Relaxed structures: Ag10Te4SeS

Hydrostatic pressure was applied to Ag10Te4SeS. The atoms and the lattice relaxed at each pressure.

Ag10Te4SeS (C2), at 1.5 GPa, relaxed in r2SCAN (VASP):
{"group": "C2", "cell": {"a": 4.565, "b": 13.49, "c": 12.855, "beta": 91.53}, "sites": [["Ag", "2a", 0, 0.9653, 0], ["Ag", "2b", 0, 0.0515, 0.5], ["Ag", "4c", 0.1301, 0.6763, 0.3276], ["Ag", "4c", 0.1397, 0.3204, 0.8189], ["Ag", "4c", 0.2374, 0.0362, 0.2062], ["Ag", "4c", 0.2454, 0.4622, 0.2999], ["S", "2b", 0, 0.6189, 0.5], ["Se", "2a", 0, 0.3758, 0], ["Te", "4c", 0.236, 0.6229, 0.1264], ["Te", "4c", 0.2454, 0.8762, 0.3787]]}

Ag10Te4SeS (C2), at 1.5 GPa, relaxed in PBEsol (VASP):
{"group": "C2", "cell": {"a": 4.501, "b": 13.227, "c": 12.601, "beta": 92.27}, "sites": [["Ag", "2a", 0, 0.9655, 0], ["Ag", "2b", 0, 0.05, 0.5], ["Ag", "4c", 0.1363, 0.6753, 0.3266], ["Ag", "4c", 0.149, 0.3218, 0.8174], ["Ag", "4c", 0.2347, 0.0378, 0.2064], ["Ag", "4c", 0.2466, 0.4609, 0.2998], ["S", "2b", 0, 0.6199, 0.5], ["Se", "2a", 0, 0.374, 0], ["Te", "4c", 0.2297, 0.6237, 0.1217], ["Te", "4c", 0.2497, 0.8757, 0.3842]]}

Ag10Te4SeS (C2), at 3 GPa, relaxed in r2SCAN (VASP):
{"group": "C2", "cell": {"a": 4.524, "b": 13.327, "c": 12.729, "beta": 92.27}, "sites": [["Ag", "2a", 0, 0.9645, 0], ["Ag", "2b", 0, 0.0517, 0.5], ["Ag", "4c", 0.1286, 0.6761, 0.3262], ["Ag", "4c", 0.1417, 0.321, 0.8176], ["Ag", "4c", 0.2344, 0.0376, 0.2066], ["Ag", "4c", 0.2468, 0.4611, 0.2997], ["S", "2b", 0, 0.6211, 0.5], ["Se", "2a", 0, 0.3727, 0], ["Te", "4c", 0.23, 0.6236, 0.1232], ["Te", "4c", 0.2498, 0.8755, 0.382]]}

Ag10Te4SeS (C2), at 3 GPa, relaxed in PBEsol (VASP):
{"group": "C2", "cell": {"a": 4.435, "b": 13.099, "c": 12.519, "beta": 92.71}, "sites": [["Ag", "2a", 0, 0.9656, 0], ["Ag", "2b", 0, 0.0476, 0.5], ["Ag", "4c", 0.1513, 0.6725, 0.3261], ["Ag", "4c", 0.1833, 0.3265, 0.8184], ["Ag", "4c", 0.2308, 0.0423, 0.208], ["Ag", "4c", 0.2465, 0.4566, 0.2968], ["S", "2b", 0, 0.6222, 0.5], ["Se", "2a", 0, 0.3693, 0], ["Te", "4c", 0.2229, 0.6261, 0.1181], ["Te", "4c", 0.2467, 0.3736, 0.6123]]}

Ag10Te4SeS (C2), at 4.5 GPa, relaxed in r2SCAN (VASP):
{"group": "C2", "cell": {"a": 4.483, "b": 13.195, "c": 12.641, "beta": 92.78}, "sites": [["Ag", "2a", 0, 0.9639, 0], ["Ag", "2b", 0, 0.0517, 0.5], ["Ag", "4c", 0.1297, 0.6757, 0.3252], ["Ag", "4c", 0.1468, 0.3218, 0.8169], ["Ag", "4c", 0.232, 0.0389, 0.2068], ["Ag", "4c", 0.2478, 0.46, 0.2994], ["S", "2b", 0, 0.6233, 0.5], ["Se", "2a", 0, 0.3698, 0], ["Te", "4c", 0.2251, 0.6243, 0.1208], ["Te", "4c", 0.2468, 0.3749, 0.6154]]}

Ag10Te4SeS (C2), at 4.5 GPa, relaxed in PBEsol (VASP):
{"group": "C2", "cell": {"a": 4.343, "b": 12.908, "c": 12.446, "beta": 93.27}, "sites": [["Ag", "2a", 0, 0.9669, 0], ["Ag", "2b", 0, 0.0427, 0.5], ["Ag", "4c", 0.1961, 0.667, 0.3268], ["Ag", "4c", 0.2254, 0.0518, 0.2144], ["Ag", "4c", 0.2342, 0.8357, 0.1769], ["Ag", "4c", 0.241, 0.4474, 0.2879], ["S", "2b", 0, 0.6272, 0.5], ["Se", "2a", 0, 0.3576, 0], ["Te", "4c", 0.2141, 0.6299, 0.114], ["Te", "4c", 0.2425, 0.3709, 0.6095]]}

Ag10Te4SeS (C2), at 6 GPa, relaxed in r2SCAN (VASP):
{"group": "C2", "cell": {"a": 4.368, "b": 13.064, "c": 12.565, "beta": 93.64}, "sites": [["Ag", "2a", 0, 0.9714, 0], ["Ag", "2b", 0, 0.0393, 0.5], ["Ag", "4c", 0.1986, 0.6669, 0.3289], ["Ag", "4c", 0.2252, 0.0523, 0.2172], ["Ag", "4c", 0.2336, 0.8354, 0.1743], ["Ag", "4c", 0.2408, 0.4461, 0.2856], ["S", "2b", 0, 0.6256, 0.5], ["Se", "2a", 0, 0.3617, 0], ["Te", "4c", 0.2126, 0.6298, 0.1174], ["Te", "4c", 0.2417, 0.3705, 0.613]]}

Ag10Te4SeS (C2), at 6 GPa, relaxed in PBEsol (VASP):
{"group": "C2", "cell": {"a": 4.305, "b": 12.77, "c": 12.393, "beta": 93.86}, "sites": [["Ag", "2a", 0, 0.968, 0], ["Ag", "2b", 0, 0.0421, 0.5], ["Ag", "4c", 0.2123, 0.6657, 0.3271], ["Ag", "4c", 0.218, 0.8369, 0.1757], ["Ag", "4c", 0.2234, 0.0544, 0.2173], ["Ag", "4c", 0.2382, 0.4449, 0.2859], ["S", "2b", 0, 0.6317, 0.5], ["Se", "2a", 0, 0.3533, 0], ["Te", "4c", 0.209, 0.6302, 0.1127], ["Te", "4c", 0.2403, 0.3704, 0.6082]]}
